Nb2GaP (R-3m)

Nb2GaP was built from Zr2GaP (R-3m) by replacing Zr by Nb.

r2SCAN: meta-GGA DFT (our DFT code), gave the structure
HSE06: hybrid DFT (our DFT code), relaxed for itself

Computing times, on virtual CPUs of a shared AMD EPYC server
Method | k-points | One run
r2SCAN (our DFT code) | 12×12×12 | 38 s on 1 CPU
r2SCAN+SOC (our DFT code) | 12×12×12 | 67 s on 1 CPU
OFR2 (VASP) | 12×12×12 | not given
HSE12 (our DFT code) | 10×10×10 | 30 s on 6 CPUs
HSE06 (our DFT code) | 10×10×10 | 28 s on 6 CPUs
PBEsol+DMFT (w2dynamics) | 14×14×14 | not given
One run is the wall time to compute the 4-atom cell from scratch, at fixed geometry with those k-points, plus any analysis of its bands, orbitals and charges, which differs between methods. DMFT's k-points and times are for primitive cells, which can have fewer atoms, and one run covers its bands and all the iterations of its loop.

The formation energy's elemental references include orthorhombic P. The plasma energy is the unscreened one, from the bands' slopes on the Fermi surface, which was sampled on a fine grid of its own, and not on the k-mesh. It is not the plasmon's energy, which is shifted by transitions between bands. Among metals that have been measured, Drude fits to optical data mostly come within 10% of such values for simple and noble metals. They are up to about 40% lower for transition metals and their compounds, and lower still for strongly correlated ones. The mean over directions is a root mean square. The product ρλ of resistivity and mean free path follows from the Fermi surface alone, which was sampled on a fine grid of its own, and not on the k-mesh. It assumes one mean free path λ for all electrons, and gives neither ρ nor λ by itself. The smaller it is, the less resistivity a thin film's or wire's surfaces add. As a guide to real films it is rough: among metals that have been measured, fits to resistivity against thickness match it for some, and are larger for most, at times tenfold. The mean over directions is a harmonic one. HSE06 tends to make a metal's bands too wide and its moments too large, so a GGA is often nearer to measurement.

The crystal is trigonal (R-3m). Its primitive cell in extended XYZ format, in Å:
4
Lattice="1.7786 3.0806 0 -1.7786 3.0806 0 0 -2.0537 6.2377" pbc="T T T"
P 0 2.054 3.119
Ga 0 0 0
Nb 0 0 4.438
Nb 0 4.107 1.8

At 0 K, r2SCAN finds no imaginary vibration at the zone centre, though PBEsol in our DFT code finds an imaginary vibration in a supercell of 256 atoms, which may only come from too few k-points.

Formation energy (eV/atom): r2SCAN gives −0.504, HSE06 gives −0.527
Volume per atom (Å³): r2SCAN gives 17.09, HSE06 gives 16.89
Drude plasma energy (mean over directions), in eV: r2SCAN gives 4.55
Resistivity times mean free path, ρλ (mean over directions), in 10⁻¹⁶ Ω m²: r2SCAN gives 11.1

It has no band gap in r2SCAN, and the states at the Fermi level are mainly Nb d. It has none in HSE12 or HSE06 either. Dynamical mean-field theory (PBEsol+DMFT in w2dynamics; U = 3 eV and J = 0.48 eV on Nb d; a static U of 2 eV on P p) describes the paramagnet at 600 K. Such results depend on U and J, and some true Mott insulators stay metals. The paramagnet is a Fermi liquid. It has a mass enhancement of 1.1 and no large unscreened d moment.